Relaxed structures: Pd2Ge

Biaxial strain was applied to Pd2Ge in the (001) plane. Positive strain is tensile. The atoms and the rest of the lattice relaxed, so that the only stress is the imposed one.

Pd2Ge (P4/nmm), relaxed in SG4 (VASP):
{"group": "P4/nmm", "origin": 2, "cell": {"a": 3.763, "c": 6.403}, "sites": [["Ge", "2c", 0.25, 0.25, 0.2607], ["Pd", "2a", 0.25, 0.75, 0], ["Pd", "2c", 0.25, 0.25, 0.6359]]}

Pd2Ge (P4/nmm), -2.4% biaxial strain in the (001) plane, relaxed in r2SCAN (VASP):
{"group": "P4/nmm", "origin": 2, "cell": {"a": 3.717, "c": 6.548}, "sites": [["Ge", "2c", 0.25, 0.25, 0.2611], ["Pd", "2a", 0.25, 0.75, 0], ["Pd", "2c", 0.25, 0.25, 0.6314]]}

Pd2Ge (P4/nmm), -2.4% biaxial strain in the (001) plane, relaxed in PBEsol (VASP):
{"group": "P4/nmm", "origin": 2, "cell": {"a": 3.68, "c": 6.528}, "sites": [["Ge", "2c", 0.25, 0.25, 0.2624], ["Pd", "2a", 0.25, 0.75, 0], ["Pd", "2c", 0.25, 0.25, 0.6326]]}

Pd2Ge (P4/nmm), -2.4% biaxial strain in the (001) plane, relaxed in SG4 (VASP):
{"group": "P4/nmm", "origin": 2, "cell": {"a": 3.673, "c": 6.532}, "sites": [["Ge", "2c", 0.25, 0.25, 0.2625], ["Pd", "2a", 0.25, 0.75, 0], ["Pd", "2c", 0.25, 0.25, 0.6326]]}

Pd2Ge (P4/nmm), -1.2% biaxial strain in the (001) plane, relaxed in r2SCAN (VASP):
{"group": "P4/nmm", "origin": 2, "cell": {"a": 3.762, "c": 6.482}, "sites": [["Ge", "2c", 0.25, 0.25, 0.26], ["Pd", "2a", 0.25, 0.75, 0], ["Pd", "2c", 0.25, 0.25, 0.6327]]}

Pd2Ge (P4/nmm), -1.2% biaxial strain in the (001) plane, relaxed in PBEsol (VASP):
{"group": "P4/nmm", "origin": 2, "cell": {"a": 3.725, "c": 6.462}, "sites": [["Ge", "2c", 0.25, 0.25, 0.2616], ["Pd", "2a", 0.25, 0.75, 0], ["Pd", "2c", 0.25, 0.25, 0.6343]]}

Pd2Ge (P4/nmm), -1.2% biaxial strain in the (001) plane, relaxed in SG4 (VASP):
{"group": "P4/nmm", "origin": 2, "cell": {"a": 3.718, "c": 6.467}, "sites": [["Ge", "2c", 0.25, 0.25, 0.2617], ["Pd", "2a", 0.25, 0.75, 0], ["Pd", "2c", 0.25, 0.25, 0.6343]]}

Pd2Ge (P4/nmm), +1.2% biaxial strain in the (001) plane, relaxed in r2SCAN (VASP):
{"group": "P4/nmm", "origin": 2, "cell": {"a": 3.854, "c": 6.355}, "sites": [["Ge", "2c", 0.25, 0.25, 0.2575], ["Pd", "2a", 0.25, 0.75, 0], ["Pd", "2c", 0.25, 0.25, 0.6352]]}

Pd2Ge (P4/nmm), +1.2% biaxial strain in the (001) plane, relaxed in PBEsol (VASP):
{"group": "P4/nmm", "origin": 2, "cell": {"a": 3.816, "c": 6.334}, "sites": [["Ge", "2c", 0.25, 0.25, 0.2596], ["Pd", "2a", 0.25, 0.75, 0], ["Pd", "2c", 0.25, 0.25, 0.6375]]}

Pd2Ge (P4/nmm), +1.2% biaxial strain in the (001) plane, relaxed in SG4 (VASP):
{"group": "P4/nmm", "origin": 2, "cell": {"a": 3.809, "c": 6.34}, "sites": [["Ge", "2c", 0.25, 0.25, 0.2596], ["Pd", "2a", 0.25, 0.75, 0], ["Pd", "2c", 0.25, 0.25, 0.6375]]}

Pd2Ge (P4/nmm), +2.4% biaxial strain in the (001) plane, relaxed in r2SCAN (VASP):
{"group": "P4/nmm", "origin": 2, "cell": {"a": 3.899, "c": 6.292}, "sites": [["Ge", "2c", 0.25, 0.25, 0.2559], ["Pd", "2a", 0.25, 0.75, 0], ["Pd", "2c", 0.25, 0.25, 0.6364]]}

Pd2Ge (P4/nmm), +2.4% biaxial strain in the (001) plane, relaxed in PBEsol (VASP):
{"group": "P4/nmm", "origin": 2, "cell": {"a": 3.861, "c": 6.271}, "sites": [["Ge", "2c", 0.25, 0.25, 0.2583], ["Pd", "2a", 0.25, 0.75, 0], ["Pd", "2c", 0.25, 0.25, 0.6391]]}

Pd2Ge (P4/nmm), +2.4% biaxial strain in the (001) plane, relaxed in SG4 (VASP):
{"group": "P4/nmm", "origin": 2, "cell": {"a": 3.854, "c": 6.278}, "sites": [["Ge", "2c", 0.25, 0.25, 0.2584], ["Pd", "2a", 0.25, 0.75, 0], ["Pd", "2c", 0.25, 0.25, 0.6391]]}

Pd2Ge (P4/nmm), +2.4% biaxial strain in the (001) plane, other dimensions held, relaxed in r2SCAN (VASP):
{"group": "P4/nmm", "origin": 2, "cell": {"a": 3.899, "c": 6.418}, "sites": [["Ge", "2c", 0.25, 0.25, 0.2559], ["Pd", "2a", 0.25, 0.75, 0], ["Pd", "2c", 0.25, 0.25, 0.6338]]}

Pd2Ge (P4/nmm), +2.4% biaxial strain in the (001) plane, other dimensions held, relaxed in PBEsol (VASP):
{"group": "P4/nmm", "origin": 2, "cell": {"a": 3.861, "c": 6.398}, "sites": [["Ge", "2c", 0.25, 0.25, 0.2582], ["Pd", "2a", 0.25, 0.75, 0], ["Pd", "2c", 0.25, 0.25, 0.6364]]}

Pd2Ge (P4/nmm), +2.4% biaxial strain in the (001) plane, other dimensions held, relaxed in SG4 (VASP):
{"group": "P4/nmm", "origin": 2, "cell": {"a": 3.854, "c": 6.403}, "sites": [["Ge", "2c", 0.25, 0.25, 0.2582], ["Pd", "2a", 0.25, 0.75, 0], ["Pd", "2c", 0.25, 0.25, 0.6364]]}
